Relaxed structures: Cs2O6IBr

In Cs2O6IBr, every Cs atom was replaced by Na, K or Rb. Each began in the structure of Cs2O6IBr, and the atoms and the lattice relaxed within its symmetry.

Rb2O6IBr (Cm), held on the lattice of Cs2O6IBr, relaxed in PBEsol (VASP) (doubtful):
{"group": "Cm", "cell": {"a": 6.542, "b": 6.456, "c": 9.282, "beta": 91.12}, "sites": [["Br", "2a", 0.4723, 0, 0.2661], ["I", "2a", 0.4882, 0, 0.7548], ["O", "2a", 0.0248, 0.5, 0.4452], ["O", "2a", 0.0271, 0.5, 0.9495], ["O", "4b", 0.3101, 0.2177, 0.7328], ["O", "4b", 0.3187, 0.2059, 0.2412], ["Rb", "2a", 0.4934, 0.5, 0.5007], ["Rb", "2a", 0.4948, 0.5, 0.0067]]}
